Trigonal YScGa2O6 from first principles

YScGa2O6 was built from YLuAl2O6 (P-3m1; itself made from YAlO3 by substitution) by replacing Lu by Sc, then replacing Al by Ga.

Method
r2SCAN: meta-GGA DFT (VASP), gave the structure
mBJ: DFT with a model potential (VASP), at the r2SCAN geometry
PBEsol: plane-wave DFT (VASP), relaxed for itself

Computing times, on virtual CPUs of a shared Intel Xeon server
Method | k-points | One run
r2SCAN (VASP) | 10×10×3 | 4.9 min on 1 CPU
PBEsol (VASP) | 10×10×3 | 2.5 min on 1 CPU
mBJ (VASP) | 10×10×3 | 4.7 min on 1 CPU
One run is the wall time to compute the 10-atom cell from scratch, at fixed geometry with those k-points, plus any analysis of its bands, orbitals and charges, which differs between methods.

A machine-learned potential finds that this structure, once disturbed, distorts and gains at least 15 meV per atom.

Structure
The crystal is trigonal (P-3m1). Its primitive cell in POSCAR format:
YScGa2O6
1.0
1.7018 0 2.9476
-3.4036 0 0
0 -11.6964 0
O Ga Y Sc
6 2 1 1
Direct
0.6667 0.3333 0.9204
0.3333 0.6667 0.4077
0.3333 0.6667 0.0796
0.6667 0.3333 0.5923
0 0 0.7573
0 0 0.2427
0.3333 0.6667 0.2432
0.6667 0.3333 0.7568
0 0 0.5
0 0 0

Y has 6 O at 2.24 Å; Sc has 6 O at 2.17 Å; Ga has 5 O at 1.91 to 1.97 Å.

Stability
At 0 K, the machine-learned potential SevenNet-0 finds it unstable, with imaginary vibration in a supercell of 40 atoms (down to 95i cm⁻¹).

Properties
Band gap (eV): r2SCAN gives 3.29, mBJ gives 4.81, PBEsol gives 2.66
Formation energy (eV/atom): r2SCAN gives −2.987, PBEsol gives −2.799
Volume per atom (Å³): r2SCAN gives 11.73, PBEsol gives 11.63
Harmonic-mean electron mass (m_e): r2SCAN gives 0.375, PBEsol gives 0.357
Harmonic-mean hole mass (m_e): r2SCAN gives 1.19, PBEsol gives 1.14

In r2SCAN the gap is indirect; the valence edge is mainly O p; the conduction edge is mainly Ga s and O s.